Relaxed structures from a DFT study of interstitial Al in Sc2O3 (Ia-3)

They can include metastable forms and reference structures, such as a clean host or a free molecule. Learned potentials proposed many of the starting structures, and made any amorphous part.

A periodic cell (AlO48Sc32, charge +3), relaxed in r2SCAN:
81
Lattice="0 0 -9.8336 0 9.8336 0 9.8336 0 0" pbc="T T T"
Sc 0.051 4.897 -9.822
O 6.295 3.657 -8.951
O 3.527 1.301 -8.918
O 1.432 6.194 -8.874
O 8.213 8.512 -8.715
O 8.881 1.418 -8.558
O 3.918 8.438 -8.586
O 6.181 1.003 -8.452
O 0.961 3.511 -8.533
O 3.648 4.016 -8.47
O 6.055 6.538 -8.516
O 1.262 8.935 -8.47
O 8.517 6.041 -8.202
Sc 4.879 2.477 -7.744
Sc 0.223 7.378 -7.677
Sc 2.799 0.036 -7.407
Sc 7.68 0.214 -7.372
Sc 7.087 4.69 -7.391
Sc 2.137 4.868 -7.358
Al 7.387 7.366 -7.38
Sc 4.71 7.359 -7.089
Sc 0.057 2.424 -7.02
O 6.248 8.699 -6.557
O 1.288 0.886 -6.293
O 8.588 3.9 -6.312
O 3.673 5.803 -6.292
O 3.975 1.393 -6.231
O 5.887 3.486 -6.206
O 1.017 6.3 -6.179
O 8.714 8.201 -6.248
O 6.555 6.23 -6.05
O 3.504 8.544 -5.888
O 8.475 1.247 -5.814
O 1.408 3.604 -5.847
Sc 4.888 0.008 -4.945
Sc 2.465 2.092 -4.916
Sc 7.408 2.784 -4.883
Sc 0.025 4.894 -4.905
Sc 4.951 4.873 -4.911
Sc 2.491 7.006 -4.876
Sc 0.023 9.807 -4.882
Sc 7.376 7.663 -4.71
O 6.298 1.271 -4.029
O 3.562 3.623 -4.008
O 1.409 8.518 -3.971
O 8.452 6.167 -3.914
O 5.818 8.457 -3.675
O 3.637 0.911 -3.558
O 0.926 1.359 -3.634
O 8.918 3.51 -3.617
O 4.032 6.284 -3.646
O 6.237 3.96 -3.521
O 1.315 5.835 -3.524
O 8.559 8.863 -3.504
Sc 4.921 2.449 -2.83
Sc 0.048 7.344 -2.796
Sc 2.105 0 -2.461
Sc 7.022 0.04 -2.492
Sc 2.829 4.905 -2.471
Sc 7.75 4.866 -2.437
Sc 0.016 2.456 -2.103
Sc 4.886 7.395 -2.134
O 8.535 0.945 -1.408
O 1.299 3.995 -1.372
O 6.21 5.876 -1.426
O 3.62 8.904 -1.407
O 5.85 1.394 -1.314
O 4.009 3.546 -1.297
O 8.952 6.282 -1.255
O 0.903 8.456 -1.285
O 3.527 6.22 -0.96
O 6.317 8.571 -1.015
O 1.373 1.281 -0.924
O 8.472 3.632 -0.899
Sc 7.397 7.076 -0.22
Sc 2.442 7.732 -0.055
Sc 4.91 0.011 -0.025
Sc 9.82 0.03 -0.018
Sc 7.361 2.12 -0.047
Sc 2.47 2.813 -0.015
Sc 4.912 4.933 -0.047

A periodic cell (AlO48Sc32, charge +1), relaxed in r2SCAN:
81
Lattice="0 0 -9.8336 0 9.8336 0 9.8336 0 0" pbc="T T T"
Sc 4.908 4.914 -9.832
Sc 7.299 6.946 -9.822
Sc 4.99 9.828 -9.83
Sc 2.491 2.893 -9.708
O 3.727 1.331 -8.987
Al 0.976 0.98 -8.86
O 6.34 3.645 -8.904
O 1.399 6.314 -8.867
O 8.328 8.465 -8.86
O 9.037 1.236 -8.68
O 1.15 9.037 -8.614
O 0.855 3.723 -8.51
O 5.819 6.3 -8.532
O 3.951 8.481 -8.522
O 6.313 0.971 -8.442
O 3.63 4.008 -8.404
O 8.544 5.873 -8.431
Sc 4.984 2.483 -7.737
Sc 9.811 7.383 -7.707
Sc 2.894 0.133 -7.35
Sc 7.043 4.928 -7.354
Sc 2.1 4.981 -7.357
Sc 7.751 0.001 -7.345
Sc 4.907 7.391 -7.016
Sc 0.129 2.491 -6.944
O 8.562 3.998 -6.302
O 3.633 5.88 -6.295
O 6.219 8.911 -6.32
O 4.007 1.436 -6.21
O 5.88 3.546 -6.205
O 0.935 6.337 -6.194
O 8.907 8.455 -6.173
O 1.328 0.853 -6.116
O 8.481 1.315 -5.885
O 6.311 6.224 -5.853
O 1.436 3.629 -5.83
O 3.537 8.565 -5.842
Sc 4.915 0.008 -4.934
Sc 2.481 2.101 -4.856
Sc 7.392 2.821 -4.931
Sc 0.007 4.905 -4.926
Sc 4.924 4.924 -4.916
Sc 2.487 7.042 -4.914
Sc 7.37 7.719 -4.918
Sc 9.83 0.01 -4.847
O 6.3 1.306 -4.021
O 3.546 3.633 -3.959
O 8.439 6.181 -4.008
O 1.41 8.541 -3.968
O 5.832 8.439 -3.659
O 8.912 3.517 -3.62
O 3.986 6.31 -3.615
O 3.646 0.934 -3.501
O 0.972 1.398 -3.526
O 6.225 3.987 -3.529
O 1.308 5.816 -3.541
O 8.541 8.864 -3.449
Sc 0.018 7.295 -2.897
Sc 4.929 2.484 -2.797
Sc 6.945 0.017 -2.541
Sc 7.722 4.922 -2.469
Sc 2.133 9.81 -2.458
Sc 2.822 4.906 -2.447
Sc 0.001 2.493 -2.087
Sc 4.923 7.369 -2.119
O 8.46 0.98 -1.51
O 1.316 3.95 -1.357
O 6.183 5.833 -1.401
O 0.986 8.319 -1.382
O 3.666 8.907 -1.387
O 5.872 1.406 -1.295
O 4 3.537 -1.277
O 8.867 6.391 -1.298
O 6.387 8.539 -0.976
O 8.454 3.667 -0.933
O 3.52 6.219 -0.928
O 1.226 1.147 -0.802
Sc 9.381 9.369 -0.471
Sc 7.384 2.134 -0.029
Sc 0.01 4.989 -0.009
Sc 2.497 7.751 -0.006

A periodic cell (AlO48Sc32, charge -1), relaxed in r2SCAN:
81
Lattice="0 0 -9.8336 0 9.8336 0 9.8336 0 0" pbc="T T T"
Sc 7.348 7.027 -9.826
Sc 2.465 7.729 -9.821
Sc 2.315 2.672 -9.666
O 3.675 1.276 -8.99
O 6.255 3.669 -8.921
O 1.373 6.226 -8.911
O 8.429 8.554 -8.927
O 8.639 1.671 -8.691
O 0.827 3.686 -8.574
O 4.097 8.381 -8.588
O 6.193 0.929 -8.466
O 5.832 6.292 -8.547
O 3.564 3.942 -8.423
O 8.513 5.859 -8.449
O 1.461 8.749 -8.268
Sc 4.951 2.471 -7.764
Sc 9.788 7.351 -7.7
Al 0.803 0.379 -7.487
Sc 7.8 0.058 -7.382
Sc 2.068 4.916 -7.38
Sc 6.967 4.948 -7.385
Sc 3.207 9.821 -7.385
Sc 9.591 2.659 -7.201
Sc 4.957 7.346 -6.994
O 8.459 4.108 -6.262
O 3.603 5.826 -6.312
O 6.234 8.897 -6.313
O 4.089 1.419 -6.199
O 5.833 3.547 -6.221
O 0.933 6.278 -6.194
O 8.844 8.313 -6.123
O 1.65 0.377 -5.944
O 1.307 3.519 -5.91
O 8.384 1.37 -5.806
O 6.279 6.188 -5.829
O 3.655 8.462 -5.794
Sc 2.44 2.052 -4.937
Sc 7.332 2.843 -4.901
Sc 4.862 4.895 -4.921
Sc 9.83 4.902 -4.894
Sc 2.45 7.035 -4.91
Sc 7.359 7.691 -4.903
Sc 4.962 9.82 -4.892
Sc 9.774 9.815 -4.873
O 6.3 1.296 -3.967
O 3.465 3.607 -3.996
O 8.439 6.197 -3.963
O 1.374 8.49 -3.888
O 0.901 1.411 -3.645
O 8.855 3.541 -3.634
O 3.952 6.283 -3.622
O 5.84 8.431 -3.617
O 3.608 0.921 -3.532
O 6.145 3.983 -3.506
O 1.275 5.826 -3.508
O 8.527 8.861 -3.477
Sc 4.853 2.454 -2.811
Sc 9.828 7.369 -2.78
Sc 7.67 4.947 -2.472
Sc 2.092 9.823 -2.459
Sc 7.009 9.826 -2.483
Sc 2.778 4.871 -2.435
Sc 9.818 2.503 -2.143
Sc 4.889 7.358 -2.12
O 8.507 0.995 -1.465
O 5.805 1.358 -1.355
O 1.264 3.965 -1.376
O 6.149 5.849 -1.386
O 3.614 8.872 -1.409
O 3.944 3.501 -1.278
O 8.835 6.352 -1.296
O 0.902 8.464 -1.214
O 1.35 1.286 -1.012
O 8.395 3.691 -0.997
O 6.331 8.523 -0.984
O 3.476 6.199 -0.943
Sc 9.723 0.105 -0.071
Sc 7.251 2.209 -0.118
Sc 9.816 4.982 -0.057
Sc 4.83 4.904 -0.005
Sc 4.979 9.814 -0.047

A periodic cell (AlO48Sc32, atomic moments summing to 0.7 μB), relaxed in r2SCAN:
81
Lattice="0 0 -9.8336 0 9.8336 0 9.8336 0 0" pbc="T T T"
Sc 4.973 9.829 -9.824
Sc 2.489 2.879 -9.695
O 3.725 1.34 -8.969
Al 0.944 0.944 -8.896
O 6.343 3.647 -8.906
O 1.405 6.301 -8.864
O 8.307 8.462 -8.819
O 9.015 1.269 -8.664
O 1.174 9.014 -8.571
O 0.872 3.723 -8.5
O 5.832 6.317 -8.543
O 3.947 8.489 -8.514
O 6.302 0.974 -8.436
O 3.638 4.018 -8.402
O 8.552 5.87 -8.444
Sc 4.988 2.488 -7.736
Sc 9.809 7.387 -7.712
Sc 7.751 0.004 -7.352
Sc 2.879 0.146 -7.35
Sc 7.05 4.937 -7.37
Sc 2.103 4.985 -7.352
Sc 0.143 2.49 -6.96
Sc 4.911 7.397 -7.021
O 8.568 4.008 -6.302
O 3.633 5.885 -6.291
O 6.216 8.918 -6.318
O 4.018 1.439 -6.202
O 5.886 3.549 -6.205
O 0.935 6.341 -6.192
O 8.915 8.459 -6.191
O 1.338 0.872 -6.115
O 8.49 1.324 -5.892
O 6.307 6.22 -5.866
O 1.439 3.636 -5.821
O 3.537 8.569 -5.833
Sc 4.925 0.007 -4.915
Sc 9.831 0.015 -4.865
Sc 2.488 2.103 -4.851
Sc 7.398 2.816 -4.928
Sc 0.006 4.925 -4.914
Sc 4.926 4.925 -4.915
Sc 2.47 7.05 -4.903
Sc 7.371 7.726 -4.939
O 6.317 1.295 -4.008
O 3.551 3.634 -3.953
O 8.419 6.187 -4.005
O 1.396 8.55 -3.968
O 5.835 8.419 -3.654
O 8.918 3.52 -3.623
O 3.975 6.304 -3.619
O 8.524 8.886 -3.558
O 3.648 0.934 -3.497
O 0.975 1.404 -3.538
O 6.222 3.974 -3.534
O 1.297 5.831 -3.524
Sc 9.797 7.343 -2.861
Sc 4.94 2.468 -2.789
Sc 7.728 4.902 -2.468
Sc 2.126 9.809 -2.452
Sc 6.98 9.796 -2.496
Sc 2.816 4.91 -2.442
Sc 0.004 2.487 -2.089
Sc 4.902 7.371 -2.114
O 8.461 1.019 -1.533
O 1.324 3.946 -1.351
O 6.188 5.836 -1.42
O 1.022 8.303 -1.379
O 3.647 8.914 -1.382
O 5.872 1.393 -1.287
O 4.008 3.537 -1.272
O 8.888 6.281 -1.315
O 6.281 8.523 -0.954
O 8.459 3.648 -0.926
O 3.521 6.216 -0.921
O 1.268 1.172 -0.826
Sc 9.353 9.349 -0.489
Sc 7.39 2.127 -0.031
Sc 4.926 4.925 0
Sc 0.015 4.972 -0.009
Sc 7.346 6.979 -0.042
Sc 2.488 7.75 -0.001

A periodic cell (AlO48Sc32, charge +2, atomic moments summing to 0.7 μB), relaxed in r2SCAN:
81
Lattice="0 0 -9.8336 0 9.8336 0 9.8336 0 0" pbc="T T T"
Sc 2.546 2.926 -9.823
Sc 7.319 6.954 -9.826
Sc 4.966 9.828 -9.832
O 3.594 1.297 -8.945
O 6.329 3.637 -8.902
O 1.394 6.287 -8.867
O 8.353 8.47 -8.86
Al 1.025 1.026 -8.812
O 9.087 1.256 -8.631
O 1.208 9.085 -8.584
O 0.894 3.589 -8.543
O 5.839 6.299 -8.533
O 3.966 8.453 -8.519
O 6.287 0.971 -8.446
O 3.633 4.003 -8.441
O 8.556 5.853 -8.425
Sc 4.956 2.477 -7.731
Sc 9.812 7.367 -7.702
Sc 7.027 4.926 -7.361
Sc 2.107 4.953 -7.363
Sc 2.928 0.016 -7.292
Sc 7.741 9.829 -7.342
Sc 4.93 7.366 -7.011
Sc 0.014 2.548 -6.911
O 8.542 4.012 -6.283
O 3.628 5.861 -6.307
O 6.222 8.906 -6.316
O 1.295 0.894 -6.249
O 4.002 1.399 -6.207
O 5.862 3.533 -6.21
O 0.938 6.327 -6.202
O 8.911 8.457 -6.182
O 8.454 1.319 -5.873
O 6.316 6.214 -5.852
O 1.4 3.632 -5.836
O 3.556 8.543 -5.829
Sc 4.936 0.004 -4.91
Sc 9.83 0.007 -4.872
Sc 2.477 2.108 -4.884
Sc 7.367 2.827 -4.909
Sc 0.004 4.929 -4.904
Sc 4.923 4.923 -4.918
Sc 2.479 7.027 -4.914
Sc 7.374 7.72 -4.916
O 6.299 1.306 -4.002
O 3.534 3.629 -3.978
O 8.438 6.194 -3.992
O 1.415 8.554 -3.985
O 0.972 1.393 -3.552
O 8.907 3.523 -3.618
O 3.988 6.314 -3.625
O 5.847 8.438 -3.647
O 3.639 0.938 -3.511
O 6.216 3.988 -3.525
O 1.307 5.837 -3.541
O 8.549 8.884 -3.47
Sc 0.013 7.316 -2.885
Sc 4.928 2.478 -2.812
Sc 6.955 0.012 -2.523
Sc 2.826 4.929 -2.473
Sc 7.722 4.925 -2.465
Sc 2.137 9.812 -2.472
Sc 9.828 2.497 -2.099
Sc 4.925 7.373 -2.119
O 8.47 0.979 -1.487
O 1.32 3.964 -1.386
O 6.195 5.848 -1.402
O 0.981 8.351 -1.37
O 3.657 8.911 -1.383
O 5.854 1.413 -1.284
O 4.011 3.556 -1.297
O 8.887 6.369 -1.291
O 6.37 8.547 -0.955
O 8.457 3.657 -0.929
O 3.523 6.221 -0.933
O 1.254 1.205 -0.752
Sc 9.415 9.413 -0.426
Sc 7.37 2.137 -0.029
Sc 4.931 4.935 -0.003
Sc 0.008 4.965 -0.01
Sc 2.498 7.741 -0.01

A periodic cell (AlO48Sc32, charge +3), relaxed in r2SCAN:
81
Lattice="0 0 -9.8336 0 9.8336 0 9.8336 0 0" pbc="T T T"
O 3.52 1.266 -8.922
O 6.288 3.594 -8.922
O 1.408 6.183 -8.898
O 8.396 8.515 -8.898
O 5.837 6.281 -8.567
O 3.969 8.411 -8.566
O 6.196 0.895 -8.457
O 8.834 1.326 -8.535
O 0.975 3.538 -8.534
O 3.614 3.963 -8.459
O 8.542 5.825 -8.446
O 1.267 8.866 -8.445
Sc 4.905 2.429 -7.783
Sc 9.816 7.347 -7.78
Sc 2.13 4.947 -7.442
Sc 7.002 4.894 -7.416
Sc 2.805 9.801 -7.414
Sc 7.683 9.751 -7.431
Sc 9.819 2.434 -7.252
Sc 4.905 7.347 -7.056
O 1.304 0.948 -6.313
O 8.503 3.911 -6.322
O 3.607 5.825 -6.324
O 6.201 8.868 -6.321
O 4.039 1.336 -6.243
O 5.768 3.526 -6.245
O 0.942 6.297 -6.246
O 8.865 8.39 -6.242
O 6.306 6.18 -5.88
O 3.504 8.513 -5.882
O 8.674 1.402 -5.585
O 1.128 3.449 -5.575
Sc 2.663 2.045 -4.966
Sc 7.144 2.814 -4.969
Sc 9.724 5.125 -4.997
Sc 0.085 9.557 -4.995
Sc 4.898 4.941 -4.928
Sc 2.486 6.995 -4.916
Sc 7.322 7.695 -4.914
Sc 4.911 9.752 -4.926
Al 9.818 2.423 -4.675
O 6.276 1.254 -4.022
O 3.53 3.608 -4.023
O 8.368 6.181 -3.943
O 1.441 8.506 -3.944
O 0.894 1.407 -3.621
O 8.904 3.441 -3.626
O 1.236 5.836 -3.564
O 3.957 6.287 -3.641
O 5.85 8.406 -3.637
O 8.573 8.854 -3.561
O 3.605 0.908 -3.54
O 6.2 3.95 -3.542
Sc 4.904 2.428 -2.797
Sc 9.821 7.343 -2.766
Sc 2.77 4.892 -2.485
Sc 7.036 9.8 -2.484
Sc 7.688 4.894 -2.425
Sc 2.117 9.797 -2.426
Sc 4.902 7.344 -2.12
Sc 9.818 2.427 -1.901
O 8.528 0.896 -1.37
O 1.279 3.96 -1.373
O 6.191 5.821 -1.414
O 3.615 8.871 -1.411
O 5.844 1.354 -1.317
O 3.96 3.503 -1.318
O 8.875 6.283 -1.282
O 0.931 8.409 -1.282
O 3.502 6.175 -0.968
O 6.304 8.515 -0.97
O 1.376 1.254 -0.91
O 8.431 3.604 -0.912
Sc 7.311 2.067 -0.021
Sc 2.494 2.792 -0.02
Sc 4.9 4.901 -0.025
Sc 9.823 4.935 -0.017
Sc 7.334 6.996 -0.014
Sc 2.474 7.696 -0.016
Sc 4.91 9.79 -0.022
Sc 9.815 9.757 -0.015

A periodic cell (AlO48Sc32, charge +1), relaxed in r2SCAN:
81
Lattice="0 0 -9.8336 0 9.8336 0 9.8336 0 0" pbc="T T T"
Sc 5.002 0.001 -9.825
Sc 4.876 4.881 -9.825
Sc 2.429 2.828 -9.684
Sc 7.247 6.89 -9.744
Al 0.825 0.826 -9.014
O 3.73 1.319 -8.992
O 6.332 3.634 -8.903
O 1.4 6.3 -8.877
O 8.344 8.46 -8.856
O 8.978 1.295 -8.635
O 0.848 3.728 -8.521
O 5.779 6.265 -8.499
O 3.979 8.48 -8.539
O 1.204 8.977 -8.545
O 6.301 0.962 -8.441
O 3.617 3.98 -8.402
O 8.532 5.863 -8.422
Sc 4.972 2.474 -7.736
Sc 9.826 7.398 -7.71
Sc 2.829 0.158 -7.41
Sc 2.103 4.969 -7.367
Sc 7.756 0.005 -7.347
Sc 7.038 4.9 -7.34
Sc 0.156 2.429 -7.01
Sc 4.896 7.403 -7.009
O 8.566 3.976 -6.316
O 3.637 5.873 -6.298
O 6.217 8.909 -6.319
O 3.981 1.439 -6.224
O 5.873 3.542 -6.201
O 0.937 6.329 -6.204
O 1.318 0.848 -6.109
O 8.897 8.445 -6.138
O 8.481 1.299 -5.86
O 1.44 3.615 -5.858
O 3.522 8.567 -5.864
O 6.32 6.224 -5.838
Sc 4.881 0.014 -4.966
Sc 0.014 4.873 -4.958
Sc 2.474 2.103 -4.867
Sc 7.405 2.829 -4.942
Sc 4.923 4.922 -4.918
Sc 2.499 7.037 -4.94
Sc 7.361 7.71 -4.907
Sc 0.002 0.014 -4.835
O 6.265 1.338 -4.062
O 3.544 3.639 -3.966
O 8.463 6.18 -4.008
O 1.418 8.529 -3.975
O 5.832 8.461 -3.661
O 8.909 3.521 -3.622
O 1.34 5.777 -3.575
O 4.001 6.318 -3.615
O 3.636 0.937 -3.509
O 0.963 1.398 -3.539
O 6.225 4.001 -3.52
O 8.567 8.852 -3.299
Sc 0.096 7.243 -2.951
Sc 4.903 2.499 -2.801
Sc 6.89 0.094 -2.594
Sc 7.712 4.935 -2.479
Sc 2.829 4.896 -2.435
Sc 2.13 9.826 -2.441
Sc 0.004 2.492 -2.085
Sc 4.934 7.36 -2.129
O 8.458 0.983 -1.498
O 1.299 3.977 -1.359
O 6.181 5.833 -1.377
O 0.985 8.341 -1.382
O 3.701 8.896 -1.395
O 5.864 1.416 -1.308
O 3.977 3.523 -1.273
O 8.856 6.54 -1.272
O 6.536 8.565 -0.985
O 1.293 1.201 -0.862
O 8.445 3.702 -0.945
O 3.522 6.217 -0.93
Sc 8.976 8.973 -0.867
Sc 7.401 2.13 -0.015
Sc 0.015 5.001 -0.004
Sc 2.494 7.755 -0.001

A periodic cell (AlO48Sc32, atomic moments summing to 0.8 μB), relaxed in r2SCAN:
81
Lattice="0 0 -9.8336 0 9.8336 0 9.8336 0 0" pbc="T T T"
Sc 4.916 4.932 -9.779
Sc 7.392 7.021 -9.8
O 1.36 6.243 -8.979
O 3.539 1.268 -8.942
O 6.327 3.613 -8.918
O 8.46 8.56 -8.897
O 0.915 3.536 -8.59
O 3.999 8.446 -8.555
O 6.243 0.876 -8.496
O 8.913 1.4 -8.546
O 5.879 6.317 -8.486
O 1.31 8.912 -8.455
O 8.559 5.854 -8.445
O 3.641 3.952 -8.338
Sc 4.983 2.352 -7.859
Sc 9.825 7.41 -7.732
Sc 1.995 4.98 -7.504
Sc 2.807 0.016 -7.404
Sc 7.056 4.901 -7.382
Sc 7.743 9.819 -7.363
Sc 0.015 2.454 -7.048
Sc 4.928 7.408 -7.026
O 3.528 5.947 -6.463
O 1.268 0.916 -6.319
O 5.951 3.391 -6.324
O 8.607 3.984 -6.324
O 6.218 8.899 -6.292
O 3.954 1.519 -6.214
O 0.939 6.327 -6.241
O 8.904 8.449 -6.211
O 8.447 1.3 -5.859
O 1.522 3.639 -5.904
O 3.533 8.61 -5.874
O 6.281 6.157 -5.846
Sc 4.173 4.17 -5.69
Sc 2.477 7.056 -4.956
Sc 4.934 0.076 -4.939
Sc 2.354 1.996 -4.872
Sc 7.412 2.829 -4.925
Sc 0.078 4.915 -4.925
Sc 9.797 9.8 -4.925
Sc 7.333 7.724 -4.775
Al 5.663 5.661 -4.193
O 8.64 6.242 -4.079
O 6.32 1.368 -3.979
O 1.413 8.557 -4.003
O 3.398 3.532 -3.91
O 4.012 6.283 -3.695
O 0.879 1.359 -3.613
O 8.906 3.565 -3.639
O 6.168 4.012 -3.569
O 5.781 8.636 -3.614
O 3.619 0.938 -3.528
O 1.372 5.878 -3.539
O 8.539 8.901 -3.497
Sc 4.907 2.475 -2.802
Sc 0.054 7.39 -2.834
Sc 7.023 0.052 -2.468
Sc 7.73 5.081 -2.52
Sc 2.831 4.928 -2.447
Sc 2.125 9.826 -2.447
Sc 9.822 2.493 -2.115
Sc 5.082 7.333 -2.129
O 8.559 0.961 -1.398
O 1.301 3.999 -1.411
O 3.647 8.902 -1.409
O 5.856 1.408 -1.298
O 3.987 3.532 -1.251
O 8.905 6.361 -1.316
O 0.961 8.46 -1.298
O 6.244 5.779 -1.216
O 8.446 3.648 -0.957
O 3.566 6.219 -0.954
O 6.362 8.538 -0.954
O 1.402 1.309 -0.945
Sc 9.802 4.931 -0.06
Sc 4.932 9.794 -0.054
Sc 0.011 0.01 -0.014
Sc 7.412 2.124 -0.03
Sc 2.454 2.808 -0.012
Sc 2.494 7.742 -0.035

A periodic cell (AlO96Sc64, charge +3), relaxed in r2SCAN:
161
Lattice="-9.8336 -9.8336 0 -9.8336 0 -9.8336 0 -9.8336 -9.8336" pbc="T T T"
Sc -14.746 -14.747 -19.651
O -11.25 -11.121 -18.721
O -13.816 -13.359 -18.367
O -16.031 -15.685 -18.258
Sc -11.984 -9.904 -17.265
Sc -12.635 -14.754 -17.194
Sc -9.834 -7.374 -17.06
Sc -14.75 -12.291 -16.852
O -15.612 -18.303 -16.054
O -16.042 -13.818 -16.135
O -10.798 -11.216 -16.064
O -13.458 -10.764 -16.134
O -8.513 -8.861 -16.134
O -13.81 -16.141 -16.031
O -13.354 -13.455 -15.683
O -18.527 -16.196 -15.389
O -10.973 -8.388 -15.39
Sc -9.739 -10.079 -14.81
Sc -7.151 -7.776 -14.776
Sc -12.284 -16.867 -14.741
Sc -9.837 -14.753 -14.736
Sc -14.721 -14.74 -14.741
Sc -17.188 -12.63 -14.724
Sc -12.312 -11.954 -14.724
Al -9.833 -7.376 -14.481
O -13.356 -18.388 -13.794
O -16.124 -16.043 -13.844
O -11.229 -13.459 -13.79
O -8.381 -11.129 -13.764
O -13.375 -8.541 -13.845
O -15.7 -13.358 -13.455
O -13.801 -11.226 -13.456
O -10.773 -16.143 -13.445
O -18.421 -13.808 -13.378
O -11.079 -10.777 -13.377
O -6.209 -8.904 -13.355
O -8.923 -8.4 -13.438
O -10.745 -6.352 -13.439
O -13.458 -15.692 -13.343
O -8.543 -13.81 -13.341
Sc -14.723 -17.199 -12.622
Sc -9.825 -12.318 -12.606
Sc -11.944 -14.755 -12.284
Sc -16.873 -14.75 -12.299
Sc -12.626 -9.834 -12.299
Sc -2.803 -9.838 -12.276
Sc -7.702 -9.852 -12.231
Sc -11.963 -4.898 -12.231
Sc -9.832 -17.209 -11.931
Sc -14.75 -12.292 -11.937
Sc -4.916 -12.291 -11.926
Sc -9.833 -7.375 -11.708
O -11.126 -18.725 -11.204
O -8.539 -15.692 -11.203
O -13.463 -13.809 -11.223
O -16.036 -10.775 -11.222
O -6.203 -10.764 -11.216
O -11.12 -8.91 -11.194
O -8.545 -5.839 -11.194
O -10.767 -13.355 -11.104
O -18.732 -11.228 -11.104
O -8.883 -11.228 -11.102
O -13.801 -8.45 -11.135
O -3.985 -8.439 -11.108
O -5.864 -6.3 -11.134
O -10.783 -3.521 -11.102
O -16.158 -13.465 -10.783
O -6.301 -13.457 -10.756
O -13.341 -11.118 -10.783
O -3.53 -11.126 -10.757
O -11.219 -16.036 -10.743
O -8.433 -8.549 -10.743
O -11.232 -6.2 -10.743
Sc -9.838 -14.73 -9.853
Sc -19.662 -9.853 -9.853
Sc -7.34 -16.868 -9.848
Sc -14.758 -14.741 -9.844
Sc -12.304 -12.639 -9.832
Sc -17.196 -11.944 -9.831
Sc -7.357 -11.936 -9.818
Sc -9.84 -9.861 -9.797
Sc -14.742 -9.842 -9.843
Sc -4.919 -9.836 -9.818
Sc -12.311 -7.747 -9.809
Sc -2.492 -7.716 -9.848
Sc -7.355 -7.002 -9.809
Sc -9.826 -4.889 -9.797
Sc -12.309 -2.813 -9.818
O -8.417 -13.461 -8.888
O -11.23 -11.128 -8.88
O -16.126 -8.542 -8.893
O -6.318 -8.543 -8.891
O -13.348 -6.207 -8.891
O -3.542 -6.208 -8.895
O -8.437 -3.622 -8.88
O -8.841 -16.107 -8.509
O -13.816 -13.352 -8.549
O -15.686 -11.229 -8.548
O -5.851 -11.223 -8.533
O -0.991 -8.475 -8.509
O -10.768 -8.444 -8.538
O -8.899 -6.305 -8.538
O -11.115 -13.82 -8.429
O -8.546 -10.781 -8.426
O -13.453 -8.907 -8.441
O -3.636 -8.897 -8.425
O -6.214 -5.843 -8.441
O -11.121 -3.968 -8.426
O -8.552 -0.93 -8.428
Sc -9.848 -12.271 -7.736
Sc -14.713 -7.373 -7.739
Sc -4.953 -7.376 -7.738
Sc -9.819 -2.478 -7.736
Sc -7.683 -14.677 -7.434
Sc -16.838 -9.846 -7.398
Sc -11.936 -9.83 -7.359
Sc -7.031 -9.829 -7.36
Sc -7.73 -4.919 -7.359
Sc -2.83 -4.903 -7.399
Sc -9.833 -7.375 -7.015
Sc -4.917 -2.457 -7.027
O -13.457 -10.779 -6.303
O -8.545 -8.893 -6.296
O -11.12 -5.856 -6.296
O -1.32 -5.889 -6.303
O -6.209 -3.97 -6.303
O -8.869 -13.368 -6.232
O -10.764 -11.253 -6.188
O -5.855 -8.442 -6.197
O -4.054 -6.28 -6.222
O -8.902 -3.496 -6.188
O -3.518 -3.63 -5.854
O -6.315 -1.285 -5.853
O -6.312 -11.128 -5.848
O -11.226 -8.554 -5.845
O -8.439 -6.195 -5.845
Sc -9.927 -14.505 -4.977
Sc -12.311 -11.926 -4.91
Sc -9.828 -9.831 -4.903
Sc -4.945 -9.844 -4.907
Sc -7.381 -7.716 -4.907
Sc -2.682 -6.974 -4.943
Sc -4.954 -4.875 -4.905
Sc -7.354 -2.824 -4.91
Sc -4.878 -0.041 -4.905
O -8.438 -11.125 -3.957
O -6.31 -6.196 -3.959
O -1.452 -3.622 -3.931
O -8.893 -8.441 -3.612
O -5.855 -3.515 -3.613
O -3.977 -1.401 -3.613
O -11.122 -10.775 -3.508
O -6.208 -8.892 -3.509
O -3.623 -5.847 -3.521
Sc -9.84 -12.266 -2.773
Sc -4.942 -7.385 -2.788
Sc -7.721 -9.829 -2.45
Sc -7.027 -4.912 -2.442
O -3.628 -3.986 -1.383
O -5.845 -6.312 -1.274
O -8.445 -8.547 -0.909
